Relaxed structures: HfNb2N3

Hydrostatic pressure was applied to HfNb2N3. The atoms and the lattice relaxed at each pressure.

HfNb2N3 (P-3m1), unstable to distortion according to a learned potential, relaxed in r2SCAN (VASP):
{"group": "P-3m1", "cell": {"a": 3.139, "c": 7.726}, "sites": [["Hf", "1b", 0, 0, 0.5], ["N", "1a", 0, 0, 0], ["N", "2d", "1/3", "2/3", 0.6644], ["Nb", "2d", "1/3", "2/3", 0.1647]]}

HfNb2N3 (P-3m1), unstable to distortion according to a learned potential, relaxed in PBEsol (Quantum ESPRESSO):
{"group": "P-3m1", "cell": {"a": 3.123, "c": 7.654}, "sites": [["Hf", "1b", 0, 0, 0.5], ["N", "1a", 0, 0, 0], ["N", "2d", "1/3", "2/3", 0.6677], ["Nb", "2d", "1/3", "2/3", 0.1639]]}

HfNb2N3 (P-3m1), at 2.5 GPa, relaxed in r2SCAN (VASP):
{"group": "P-3m1", "cell": {"a": 3.13, "c": 7.705}, "sites": [["Hf", "1b", 0, 0, 0.5], ["N", "1a", 0, 0, 0], ["N", "2d", "1/3", "2/3", 0.6646], ["Nb", "2d", "1/3", "2/3", 0.1647]]}

HfNb2N3 (P-3m1), at 2.5 GPa, relaxed in PBEsol (Quantum ESPRESSO):
{"group": "P-3m1", "cell": {"a": 3.115, "c": 7.634}, "sites": [["Hf", "1b", 0, 0, 0.5], ["N", "1a", 0, 0, 0], ["N", "2d", "1/3", "2/3", 0.6679], ["Nb", "2d", "1/3", "2/3", 0.1638]]}

HfNb2N3 (P-3m1), at 5 GPa, relaxed in r2SCAN (VASP):
{"group": "P-3m1", "cell": {"a": 3.123, "c": 7.684}, "sites": [["Hf", "1b", 0, 0, 0.5], ["N", "1a", 0, 0, 0], ["N", "2d", "1/3", "2/3", 0.6648], ["Nb", "2d", "1/3", "2/3", 0.1648]]}

HfNb2N3 (P-3m1), at 5 GPa, relaxed in PBEsol (Quantum ESPRESSO):
{"group": "P-3m1", "cell": {"a": 3.107, "c": 7.614}, "sites": [["Hf", "1b", 0, 0, 0.5], ["N", "1a", 0, 0, 0], ["N", "2d", "1/3", "2/3", 0.668], ["Nb", "2d", "1/3", "2/3", 0.1638]]}

HfNb2N3 (P-3m1), at 7.5 GPa, relaxed in r2SCAN (VASP):
{"group": "P-3m1", "cell": {"a": 3.115, "c": 7.665}, "sites": [["Hf", "1b", 0, 0, 0.5], ["N", "1a", 0, 0, 0], ["N", "2d", "1/3", "2/3", 0.6649], ["Nb", "2d", "1/3", "2/3", 0.1648]]}

HfNb2N3 (P-3m1), at 7.5 GPa, relaxed in PBEsol (Quantum ESPRESSO):
{"group": "P-3m1", "cell": {"a": 3.099, "c": 7.596}, "sites": [["Hf", "1b", 0, 0, 0.5], ["N", "1a", 0, 0, 0], ["N", "2d", "1/3", "2/3", 0.6682], ["Nb", "2d", "1/3", "2/3", 0.1638]]}
